Tetragonal Ga2AlNSb2 from first principles

This crystal was derived from Ga2AlPAs2 (I-4m2; itself made from GaAs by substitution) by replacing P by N, then replacing As by Sb.

Method
We optimised the atoms and lattice with plane-wave PBE in VASP, keeping the symmetry. For comparison we relaxed it with the machine-learned potential PET-MAD-S 1.6 and RPBE (GPAW).

Computing times, on virtual CPUs of a shared server
Method | k-points | One run
PBE (VASP) | 10×10×10 | not given
RPBE (GPAW) | 10×10×10 | 9.2 min on 8 CPUs
r2SCAN (VASP) | 10×10×10 | not given
PET-MAD-S 1.6 | n/a | under 1 s on 1 CPU
One run is the wall time to compute the 6-atom cell from scratch, at fixed geometry with those k-points, plus any analysis of its bands, orbitals and charges, which differs between methods.

The density of states is a broadened average over interpolated bands, and can be 20% or more from the value at the Fermi level itself.

Properties
Method | Formation energy (eV/atom) | Volume per atom (Å³) | Bulk modulus (GPa) | Density of states at E_F (states/eV per atom)
PBE | 0.154 | 22.94 | n/a | 0.33
PET-MAD-S 1.6 | 0.079 | 22.10 | 68 | n/a
RPBE | n/a | 23.54 | n/a | 0.30

It has no band gap in PBE.

Stability
At 0 K, PET-MAD-S 1.6 finds no imaginary vibration in a supercell of 24 atoms. In PBE it is unstable against its elements.

Structure
The crystal is tetragonal, I-4m2 (No. 119), with a = 3.979 Å, c = 17.383 Å. Its sites are Al 2a (0, 0, 0); N 2c (0, 1/2, 1/4); Ga 4e (0, 0, 0.3011); Sb 4f (1/2, 0, 0.0978).